Relaxed structures: Sc3Ga

One point defect at a time was put into Sc3Ga: Ga vacancy; O interstitial; C interstitial. The perfect cell has 32 atoms. Its lattice was held, and the atoms relaxed.

A neutral Ga vacancy in Sc3Ga (Pm-3m), 32-atom cell, relaxed in r2SCAN:
{"group": "Pm-3m", "cell": {"a": 8.752}, "sites": [["Ga", "1b", 0.5, 0.5, 0.5], ["Ga", "3c", 0, 0.5, 0.5], ["Ga", "3d", 0, 0, 0.5], ["Sc", "12i", 0, 0.2552, 0.2552], ["Sc", "12j", 0.2502, 0.2502, 0.5]]}

A neutral Ga vacancy in Sc3Ga (Pm-3m), 32-atom cell, relaxed in PBEsol:
{"group": "Pm-3m", "cell": {"a": 8.642}, "sites": [["Ga", "1b", 0.5, 0.5, 0.5], ["Ga", "3c", 0, 0.5, 0.5], ["Ga", "3d", 0, 0, 0.5], ["Sc", "12i", 0, 0.2546, 0.2546], ["Sc", "12j", 0.2498, 0.2498, 0.5]]}

A neutral O interstitial in Sc3Ga (Pm-3m), 32-atom cell, relaxed in r2SCAN:
{"group": "Pm-3m", "cell": {"a": 8.752}, "sites": [["Ga", "8g", 0.2491, 0.2491, 0.2491], ["O", "1a", 0, 0, 0], ["Sc", "6e", 0, 0, 0.2497], ["Sc", "6f", 0.2504, 0.5, 0.5], ["Sc", "12h", 0, 0.2509, 0.5]]}

A neutral O interstitial in Sc3Ga (Pm-3m), 32-atom cell, relaxed in PBEsol:
{"group": "Pm-3m", "cell": {"a": 8.642}, "sites": [["Ga", "8g", 0.2489, 0.2489, 0.2489], ["O", "1a", 0, 0, 0], ["Sc", "6e", 0, 0, 0.2502], ["Sc", "6f", 0.2509, 0.5, 0.5], ["Sc", "12h", 0, 0.2516, 0.5]]}

A neutral C interstitial in Sc3Ga (Pm-3m), 32-atom cell, relaxed in r2SCAN:
{"group": "Pm-3m", "cell": {"a": 8.752}, "sites": [["C", "1a", 0, 0, 0], ["Ga", "8g", 0.2504, 0.2504, 0.2504], ["Sc", "6e", 0, 0, 0.2503], ["Sc", "6f", 0.2514, 0.5, 0.5], ["Sc", "12h", 0, 0.2526, 0.5]]}

A neutral C interstitial in Sc3Ga (Pm-3m), 32-atom cell, relaxed in PBEsol:
{"group": "Pm-3m", "cell": {"a": 8.642}, "sites": [["C", "1a", 0, 0, 0], ["Ga", "8g", 0.2501, 0.2501, 0.2501], ["Sc", "6e", 0, 0, 0.2512], ["Sc", "6f", 0.2514, 0.5, 0.5], ["Sc", "12h", 0, 0.253, 0.5]]}
